W8AlB3 (P422)

This crystal was built from W2B (I4/mcm) by replacing 25% of the B by Al in an ordered pattern.

How was it computed?
We optimised the atoms and lattice with plane-wave r2SCAN in our DFT code, keeping the symmetry. For comparison we relaxed it with the hybrid HSE06 (our DFT code) and PBEsol (our DFT code).

Computing times, on virtual CPUs of a shared AMD EPYC server
Method | k-points | One run
r2SCAN (our DFT code) | 7×6×6 | 70 s on 1 CPU
PBEsol (our DFT code) | 7×6×6 | 35 s on 1 CPU
LAK (VASP) | 7×6×6 | not given
HSE06 (our DFT code) | 7×6×6 | 81 s on 6 CPUs
One run is the wall time to compute the 12-atom cell from scratch, at fixed geometry with those k-points, plus any analysis of its bands, orbitals and charges, which differs between methods.

HSE06 tends to make a metal's bands too wide and its moments too large, so a GGA is often nearer to measurement. The density of states is a broadened average over interpolated bands, and can be 20% or more from the value at the Fermi level itself.

Where are the atoms?
The crystal is tetragonal (P422). Its primitive cell in extended XYZ format, in Å:
12
Lattice="0 0 4.7685 -5.7154 0 0 0 -5.7154 0" pbc="T T T"
Al 0 0 1.192
B -2.858 -2.858 3.576
B 0 0 3.576
B -2.858 -2.858 1.192
W -4.707 -1.964 4.742
W -1.964 -4.707 2.411
W -3.751 -1.009 2.411
W -1.009 -3.751 4.742
W -3.751 -4.707 4.742
W -1.009 -1.964 2.411
W -4.707 -3.751 2.411
W -1.964 -1.009 4.742

What is known of its stability?
At 0 K, r2SCAN finds it unstable, with imaginary vibration at the zone centre (down to 102i cm⁻¹).

What does the calculation predict?
Property | Method and value
Formation energy (eV/atom) | r2SCAN gives −0.112, HSE06 gives −0.103, PBEsol gives −0.133
Volume per atom (Å³) | r2SCAN gives 12.98, HSE06 gives 12.90, PBEsol gives 12.85
Bulk modulus (GPa) | HSE06 gives 327, PBEsol gives 316
Density of states within 0.4 eV of E_F (states/eV per atom) | r2SCAN gives 0.54, HSE06 gives 0.43, PBEsol gives 0.58
Shear modulus (GPa) | HSE06 gives 154, PBEsol gives 147

It has no band gap in r2SCAN, and the states at the Fermi level are mainly W d. It has none in HSE06 either.